Relaxed structures: SrRh4P3

In SrRh4P3, one P atom in 12 (4-fold site) was replaced by S or Se. All runs used one cell of 32 atoms, in which the atoms and the lattice relaxed.

SrRh4P3 (P4/mmm), relaxed in vdW-DF3-opt1 (Quantum ESPRESSO):
{"group": "P4/mmm", "cell": {"a": 3.926, "c": 8.514}, "sites": [["P", "1b", 0, 0, 0.5], ["P", "2h", 0.5, 0.5, 0.1883], ["Rh", "4i", 0, 0.5, 0.3342], ["Sr", "1a", 0, 0, 0]]}

SrRh4P3 (P4/mmm), relaxed in r2SCAN+SOC (our DFT code):
{"group": "P4/mmm", "cell": {"a": 3.92, "c": 8.666}, "sites": [["P", "1b", 0, 0, 0.5], ["P", "2h", 0.5, 0.5, 0.1947], ["Rh", "4i", 0, 0.5, 0.337], ["Sr", "1a", 0, 0, 0]]}

SrRh4P3 (P4/mmm), relaxed in HSE06 (our DFT code):
{"group": "P4/mmm", "cell": {"a": 3.901, "c": 8.592}, "sites": [["P", "1b", 0, 0, 0.5], ["P", "2h", 0.5, 0.5, 0.1947], ["Rh", "4i", 0, 0.5, 0.3364], ["Sr", "1a", 0, 0, 0]]}

S substituting for P (4-fold site) in SrRh4P3 (P4/mmm), 1 in 12, relaxed in r2SCAN (our DFT code):
{"group": "I4mm", "cell": {"a": 7.833, "c": 17.408}, "sites": [["P", "2a", 0, 0, 0.1516], ["P", "2a", 0, 0, 0.6507], ["P", "2a", 0, 0, 0.8465], ["P", "4b", 0, 0.5, 0.153], ["P", "4b", 0, 0.5, 0.3509], ["P", "8c", 0.2496, 0.2496, 0.0002], ["Rh", "8d", 0, 0.248, 0.4189], ["Rh", "8d", 0, 0.249, 0.9193], ["Rh", "8d", 0, 0.2504, 0.0817], ["Rh", "8d", 0, 0.2505, 0.5807], ["S", "2a", 0, 0, 0.3397], ["Sr", "8c", 0.2489, 0.2489, 0.7502]]}

S substituting for P (4-fold site) in SrRh4P3 (P4/mmm), 1 in 12, relaxed in PBEsol (our DFT code):
{"group": "I4mm", "cell": {"a": 7.803, "c": 17.061}, "sites": [["P", "2a", 0, 0, 0.1542], ["P", "2a", 0, 0, 0.6538], ["P", "2a", 0, 0, 0.8444], ["P", "4b", 0, 0.5, 0.1551], ["P", "4b", 0, 0.5, 0.3475], ["P", "8c", 0.2497, 0.2497, 0.0002], ["Rh", "8d", 0, 0.2482, 0.4177], ["Rh", "8d", 0, 0.2493, 0.9182], ["Rh", "8d", 0, 0.2503, 0.0825], ["Rh", "8d", 0, 0.2503, 0.5817], ["S", "2a", 0, 0, 0.3398], ["Sr", "8c", 0.2492, 0.2492, 0.7503]]}

S substituting for P (4-fold site) in SrRh4P3 (P4/mmm), 1 in 12, relaxed in vdW-DF3-opt1 (Quantum ESPRESSO):
{"group": "I4mm", "cell": {"a": 7.844, "c": 17.116}, "sites": [["P", "2a", 0, 0, 0.1545], ["P", "2a", 0, 0, 0.6544], ["P", "2a", 0, 0, 0.8435], ["P", "4b", 0, 0.5, 0.1559], ["P", "4b", 0, 0.5, 0.3472], ["P", "8c", 0.2497, 0.2497, 0.0002], ["Rh", "8d", 0, 0.2481, 0.4175], ["Rh", "8d", 0, 0.2491, 0.9178], ["Rh", "8d", 0, 0.2503, 0.5821], ["Rh", "8d", 0, 0.2504, 0.0828], ["S", "2a", 0, 0, 0.3383], ["Sr", "8c", 0.2495, 0.2495, 0.7503]]}

S substituting for P (4-fold site) in SrRh4P3 (P4/mmm), 1 in 12, relaxed in r2SCAN+SOC (our DFT code):
{"group": "I4mm", "cell": {"a": 7.834, "c": 17.405}, "sites": [["P", "2a", 0, 0, 0.1516], ["P", "2a", 0, 0, 0.6507], ["P", "2a", 0, 0, 0.8465], ["P", "4b", 0, 0.5, 0.153], ["P", "4b", 0, 0.5, 0.3508], ["P", "8c", 0.2496, 0.2496, 0.0002], ["Rh", "8d", 0, 0.248, 0.4189], ["Rh", "8d", 0, 0.2491, 0.9193], ["Rh", "8d", 0, 0.2504, 0.0816], ["Rh", "8d", 0, 0.2505, 0.5807], ["S", "2a", 0, 0, 0.3399], ["Sr", "8c", 0.249, 0.249, 0.7502]]}

S substituting for P (4-fold site) in SrRh4P3 (P4/mmm), 1 in 12, relaxed in HSE06 (our DFT code):
{"group": "I4mm", "cell": {"a": 7.792, "c": 17.294}, "sites": [["P", "2a", 0, 0, 0.1503], ["P", "2a", 0, 0, 0.6499], ["P", "2a", 0, 0, 0.8455], ["P", "4b", 0, 0.5, 0.1535], ["P", "4b", 0, 0.5, 0.3521], ["P", "8c", 0.2495, 0.2495, 0.0002], ["Rh", "8d", 0, 0.2474, 0.4189], ["Rh", "8d", 0, 0.2487, 0.919], ["Rh", "8d", 0, 0.2506, 0.5809], ["Rh", "8d", 0, 0.2508, 0.0817], ["S", "2a", 0, 0, 0.339], ["Sr", "8c", 0.2491, 0.2491, 0.7504]]}

Se substituting for P (4-fold site) in SrRh4P3 (P4/mmm), 1 in 12, relaxed in r2SCAN (our DFT code):
{"group": "I4mm", "cell": {"a": 7.848, "c": 17.499}, "sites": [["P", "2a", 0, 0, 0.149], ["P", "2a", 0, 0, 0.65], ["P", "2a", 0, 0, 0.8466], ["P", "4b", 0, 0.5, 0.153], ["P", "4b", 0, 0.5, 0.3535], ["P", "8c", 0.2496, 0.2496, 0.0002], ["Rh", "8d", 0, 0.248, 0.9196], ["Rh", "8d", 0, 0.2495, 0.4216], ["Rh", "8d", 0, 0.2506, 0.5813], ["Rh", "8d", 0, 0.2506, 0.0811], ["Se", "2a", 0, 0, 0.3308], ["Sr", "8c", 0.2449, 0.2449, 0.7489]]}

Se substituting for P (4-fold site) in SrRh4P3 (P4/mmm), 1 in 12, relaxed in PBEsol (our DFT code):
{"group": "I4mm", "cell": {"a": 7.815, "c": 17.163}, "sites": [["P", "2a", 0, 0, 0.1521], ["P", "2a", 0, 0, 0.6528], ["P", "2a", 0, 0, 0.8449], ["P", "4b", 0, 0.5, 0.1549], ["P", "4b", 0, 0.5, 0.3501], ["P", "8c", 0.2496, 0.2496, 0.0002], ["Rh", "8d", 0, 0.2484, 0.9187], ["Rh", "8d", 0, 0.2497, 0.4202], ["Rh", "8d", 0, 0.2504, 0.5822], ["Rh", "8d", 0, 0.2504, 0.0821], ["Se", "2a", 0, 0, 0.3304], ["Sr", "8c", 0.2449, 0.2449, 0.7491]]}

Se substituting for P (4-fold site) in SrRh4P3 (P4/mmm), 1 in 12, relaxed in vdW-DF3-opt1 (Quantum ESPRESSO):
{"group": "I4mm", "cell": {"a": 7.857, "c": 17.212}, "sites": [["P", "2a", 0, 0, 0.1522], ["P", "2a", 0, 0, 0.6534], ["P", "2a", 0, 0, 0.8441], ["P", "4b", 0, 0.5, 0.1558], ["P", "4b", 0, 0.5, 0.3496], ["P", "8c", 0.2497, 0.2497, 0.0002], ["Rh", "8d", 0, 0.2482, 0.9183], ["Rh", "8d", 0, 0.2497, 0.4201], ["Rh", "8d", 0, 0.2504, 0.5826], ["Rh", "8d", 0, 0.2506, 0.0823], ["Se", "2a", 0, 0, 0.3293], ["Sr", "8c", 0.2451, 0.2451, 0.7491]]}

Se substituting for P (4-fold site) in SrRh4P3 (P4/mmm), 1 in 12, relaxed in r2SCAN+SOC (our DFT code):
{"group": "I4mm", "cell": {"a": 7.849, "c": 17.496}, "sites": [["P", "2a", 0, 0, 0.149], ["P", "2a", 0, 0, 0.65], ["P", "2a", 0, 0, 0.8466], ["P", "4b", 0, 0.5, 0.153], ["P", "4b", 0, 0.5, 0.3535], ["P", "8c", 0.2496, 0.2496, 0.0002], ["Rh", "8d", 0, 0.248, 0.9196], ["Rh", "8d", 0, 0.2494, 0.4216], ["Rh", "8d", 0, 0.2506, 0.5813], ["Rh", "8d", 0, 0.2507, 0.0811], ["Se", "2a", 0, 0, 0.3308], ["Sr", "8c", 0.2449, 0.2449, 0.7489]]}

Se substituting for P (4-fold site) in SrRh4P3 (P4/mmm), 1 in 12, relaxed in HSE06 (our DFT code):
{"group": "I4mm", "cell": {"a": 7.807, "c": 17.392}, "sites": [["P", "2a", 0, 0, 0.1476], ["P", "2a", 0, 0, 0.6492], ["P", "2a", 0, 0, 0.8457], ["P", "4b", 0, 0.5, 0.1534], ["P", "4b", 0, 0.5, 0.355], ["P", "8c", 0.2495, 0.2495, 0.0002], ["Rh", "8d", 0, 0.2476, 0.9194], ["Rh", "8d", 0, 0.2488, 0.4215], ["Rh", "8d", 0, 0.2506, 0.5815], ["Rh", "8d", 0, 0.251, 0.0811], ["Se", "2a", 0, 0, 0.3298], ["Sr", "8c", 0.2447, 0.2447, 0.749]]}
